Relaxed structures: SiO2

Films of SiO2 with (001) faces were cut to different thicknesses. Each has the bulk's composition, and bare surfaces. The in-plane lattice was held at the bulk's, and all atoms relaxed.

The (001) surface of SiO2 (P42/mnm), 8.1 Å film, relaxed in PBEsol (VASP):
18
Lattice="4.194 0 0 0 4.194 0 0 0 19.7085" pbc="T T F"
O 3.246 0.948 6.368
O 0.948 3.246 6.368
Si 2.097 2.097 6.748
Si 0 0 7.611
O 1.237 1.237 7.883
O 2.957 2.957 7.883
O 3.363 0.831 9.135
O 0.831 3.363 9.135
Si 2.097 2.097 9.311
Si 0 0 10.397
O 1.266 1.266 10.574
O 2.928 2.928 10.574
O 3.334 0.86 11.825
O 0.86 3.334 11.825
Si 2.097 2.097 12.098
Si 0 0 12.961
O 1.149 1.149 13.341
O 3.045 3.045 13.341
